Relaxed structures: Ge4SSe3

In Ge4SSe3, one Se atom in 12 (site 1 of 3) was replaced by Sb or I. All runs used one cell of 32 atoms, in which the atoms and the lattice relaxed.

Sb substituting for Se (site 1 of 3) in Ge4SSe3 (P21), 1 in 12, relaxed in r2SCAN+rVV10:
32
Lattice="7.5094 -4.4838 -0.0177 7.5093 4.4837 0.0273 -3.7475 0.0545 10.9917" pbc="T T T"
S 2.825 -0.104 1.038
S 10.344 -0.111 1.044
Se 6.56 -0.059 1.107
Se 14.063 -0.041 1.154
Ge 4.626 -1.728 1.349
Ge 8.523 -1.693 1.346
Ge 4.63 2.75 1.372
Ge 8.504 2.801 1.431
Ge 6.574 -2.729 4.12
Ge 6.578 1.745 4.085
Ge 2.793 1.784 4.133
Ge 10.361 1.773 4.124
Se 8.482 0.036 4.235
Se 4.668 0.043 4.251
Se 0.944 0.061 4.392
Se 12.209 0.051 4.404
Se 2.874 -2.168 6.648
Se 6.579 -2.111 6.626
Ge 4.728 -0.402 6.733
Ge 8.417 -0.392 6.722
Se 2.758 2.319 6.676
Sb 6.578 2.153 6.784
Ge 1.04 -0.491 6.917
Ge 4.602 3.992 6.941
Ge 2.748 0.616 9.631
Ge -0.863 0.561 9.676
Ge 6.641 0.613 9.661
Ge 10.268 0.613 9.664
Se 4.72 -2.233 9.863
Se 4.697 2.271 9.943
S 0.937 -2.27 9.995
S 0.93 2.189 10.002

Sb substituting for Se (site 1 of 3) in Ge4SSe3 (P21), 1 in 12, relaxed in rVV10:
32
Lattice="7.7799 -4.4847 -0.037 7.777 4.4799 0.0401 -3.8867 0.0938 11.2462" pbc="T T T"
S 2.934 0.014 1.08
S 10.712 -0.009 1.126
Se 6.795 0.048 1.167
Se 14.574 0.072 1.214
Ge 4.795 -1.665 1.346
Ge 8.826 -1.632 1.342
Ge 4.8 2.814 1.392
Ge 8.819 2.877 1.454
Ge 6.808 -2.794 4.19
Ge 2.89 1.722 4.227
Ge 6.805 1.701 4.198
Ge 10.721 1.71 4.212
Se 8.772 -0.051 4.328
Se 4.835 -0.047 4.334
Se 0.975 -0.038 4.479
Se 12.638 -0.048 4.466
Se 2.962 -2.27 6.805
Se 6.81 -2.239 6.776
Se 2.866 2.219 6.842
Ge 4.899 -0.488 6.887
Ge 8.712 -0.482 6.879
Sb 6.803 2.106 6.971
Ge 1.088 -0.531 7.089
Ge 4.75 3.961 7.107
Ge -0.891 0.685 9.907
Ge 2.835 0.734 9.875
Ge 6.868 0.71 9.928
Ge 10.637 0.724 9.901
Se 4.892 -2.065 10.026
Se 4.861 2.418 10.145
S 0.966 -2.131 10.177
S 0.96 2.364 10.198

I substituting for Se (site 1 of 3) in Ge4SSe3 (P21), 1 in 12, relaxed in r2SCAN+rVV10:
32
Lattice="7.4764 -4.5438 0.0052 7.4892 4.5658 -0.0217 -3.7531 -0.0384 10.9173" pbc="T T T"
S 2.806 -0.115 1.054
S 10.315 -0.115 1.068
Se 14.016 -0.017 1.12
Se 6.532 -0.095 1.172
Ge 4.637 2.815 1.323
Ge 4.553 -1.79 1.401
Ge 8.534 -1.747 1.416
Ge 8.479 2.871 1.363
Ge 6.541 1.399 3.494
Ge 2.826 1.751 4.026
Ge 10.265 1.777 4.028
Ge 6.541 -2.765 4.111
Se 4.621 -0.073 4.289
Se 8.469 -0.056 4.272
Se 0.952 0.066 4.342
Se 12.143 0.085 4.332
Se 6.551 -2.267 6.62
Se 2.805 -2.21 6.598
Se 2.803 2.342 6.576
I 6.555 2.348 6.587
Ge 4.7 -0.519 6.835
Ge 8.393 -0.509 6.822
Ge 11.948 -0.273 6.836
Ge 1.145 -0.285 6.861
Ge -0.896 0.481 9.597
Ge 6.597 0.476 9.624
Ge 2.724 0.581 9.556
Ge 10.199 0.574 9.563
Se 4.67 -2.338 9.837
Se 4.671 2.198 9.82
S 0.906 2.137 9.892
S 0.888 -2.426 9.956

I substituting for Se (site 1 of 3) in Ge4SSe3 (P21), 1 in 12, relaxed in rVV10:
32
Lattice="7.7471 -4.5541 -0.0212 7.748 4.5556 -0.0262 -3.9081 -0.0064 11.1794" pbc="T T T"
S 10.675 -0.053 1.096
S 2.912 -0.036 1.088
Se 14.512 0.048 1.146
Se 6.767 -0.043 1.191
Ge 4.788 2.85 1.342
Ge 4.722 -1.763 1.387
Ge 8.833 -1.728 1.393
Ge 8.781 2.913 1.375
Ge 6.763 1.406 3.647
Ge 2.913 1.712 4.103
Ge 10.619 1.72 4.088
Ge 6.766 -2.82 4.177
Se 4.793 -0.128 4.379
Se 8.737 -0.124 4.366
Se 0.98 -0.017 4.425
Se 12.556 -0.018 4.392
Se 2.894 -2.285 6.738
Se 2.889 2.27 6.736
Se 6.775 -2.357 6.77
I 6.772 2.282 6.769
Ge 4.858 -0.572 7.002
Ge 8.683 -0.568 6.989
Ge 1.181 -0.305 7.005
Ge 12.361 -0.303 6.964
Ge -0.947 0.554 9.829
Ge 10.523 0.63 9.776
Ge 2.795 0.665 9.779
Ge 6.799 0.538 9.857
Se 4.816 -2.24 10.005
Se 4.812 2.311 10.022
S 0.898 -2.317 10.148
S 0.915 2.255 10.105
